Relaxed structures: CoSi

Films of CoSi were cut with (001), (010) or (100) faces. Each has the bulk's composition, and bare surfaces. The in-plane lattice was held at the bulk's, and all atoms relaxed.

The (001) surface of CoSi (P21/c), 9.0 Å film, relaxed in r2SCAN:
16
Lattice="4.3169 0 0 0 4.3366 0 0 0 20.6684" pbc="T T F"
Si 3.584 0.693 6.631
Co 1.414 1.502 6.69
Si 1.358 3.671 7.27
Co 3.543 2.832 7.446
Co 2.623 0.638 8.769
Si 0.502 1.508 8.831
Si 2.607 2.815 9.582
Co 0.495 3.687 9.666
Co 3.849 1.519 11.003
Si 1.737 0.647 11.087
Si 3.842 3.677 11.837
Co 1.721 2.806 11.899
Co 0.801 0.664 13.222
Si 2.986 1.503 13.398
Si 0.76 2.862 14.038
Co 2.93 3.67 13.978

The (001) surface of CoSi (P21/c), 9.0 Å film, relaxed in PBEsol:
16
Lattice="4.3225 0 0 0 4.3402 0 0 0 20.6684" pbc="T T F"
Si 3.579 0.703 6.626
Co 1.407 1.504 6.694
Si 1.355 3.673 7.273
Co 3.543 2.838 7.446
Co 2.628 0.634 8.775
Si 0.499 1.503 8.83
Si 2.611 2.819 9.582
Co 0.493 3.688 9.666
Co 3.856 1.518 11.003
Si 1.739 0.649 11.086
Si 3.851 3.673 11.838
Co 1.721 2.804 11.893
Co 0.807 0.668 13.222
Si 2.995 1.502 13.395
Si 0.77 2.873 14.042
Co 2.943 3.674 13.974

The (010) surface of CoSi (P21/c), 8.7 Å film, relaxed in r2SCAN:
16
Lattice="4.3169 -0.0027 0 -1.8451 4.5078 0 0 0 20.3932" pbc="T T F"
Si 2.313 1.771 6.566
Co 1.408 4.061 6.626
Si -0.74 4.091 7.277
Co 0.162 1.808 7.371
Si 3.228 0.391 8.687
Co 2.328 2.693 8.71
Co 1.098 0.444 9.538
Si 0.136 2.644 9.52
Si 2.336 1.861 10.873
Co 1.374 4.061 10.855
Co 0.144 1.813 11.683
Si -0.756 4.114 11.706
Co 2.31 2.697 13.022
Si 3.212 0.414 13.116
Co 1.064 0.444 13.768
Si 0.159 2.734 13.827

The (010) surface of CoSi (P21/c), 8.7 Å film, relaxed in PBEsol:
16
Lattice="4.3225 0.0001 0 -1.8446 4.5054 0 0 0 20.3932" pbc="T T F"
Si 2.318 1.782 6.558
Co 1.408 4.066 6.627
Si -0.743 4.087 7.267
Co 0.165 1.808 7.365
Si 3.236 0.396 8.692
Co 2.333 2.692 8.71
Co 1.098 0.442 9.536
Si 0.141 2.644 9.515
Si 2.337 1.862 10.878
Co 1.379 4.063 10.858
Co 0.145 1.814 11.683
Si -0.758 4.109 11.701
Co 2.313 2.697 13.028
Si 3.221 0.418 13.126
Co 1.07 0.439 13.766
Si 0.16 2.723 13.836

The (100) surface of CoSi (P21/c), 7.6 Å film, relaxed in r2SCAN:
16
Lattice="5.1386 0 0 0 4.3366 0 0 0 19.0839" pbc="T T F"
Co 1.692 0.638 6.614
Co 4.261 1.53 6.614
Si 2.399 2.819 6.848
Si 4.968 3.686 6.848
Si 3.258 0.634 8.384
Si 0.689 1.534 8.384
Co 3.984 2.831 8.83
Co 1.415 3.674 8.83
Co 4.699 0.663 10.254
Co 2.13 1.505 10.254
Si 0.287 2.803 10.7
Si 2.856 3.702 10.7
Si 1.146 0.651 12.235
Si 3.715 1.518 12.235
Co 1.853 2.807 12.47
Co 4.423 3.698 12.47

The (100) surface of CoSi (P21/c), 7.6 Å film, relaxed in PBEsol:
16
Lattice="5.1419 0 0 0 4.3402 0 0 0 19.0839" pbc="T T F"
Co 1.703 0.643 6.615
Co 4.274 1.527 6.615
Si 2.412 2.824 6.842
Si 4.983 3.687 6.842
Si 3.26 0.642 8.385
Si 0.689 1.528 8.385
Co 3.989 2.838 8.831
Co 1.418 3.672 8.831
Co 4.7 0.668 10.253
Co 2.129 1.502 10.253
Si 0.287 2.812 10.699
Si 2.858 3.698 10.699
Si 1.136 0.654 12.242
Si 3.707 1.516 12.242
Co 1.844 2.813 12.469
Co 4.415 3.697 12.469
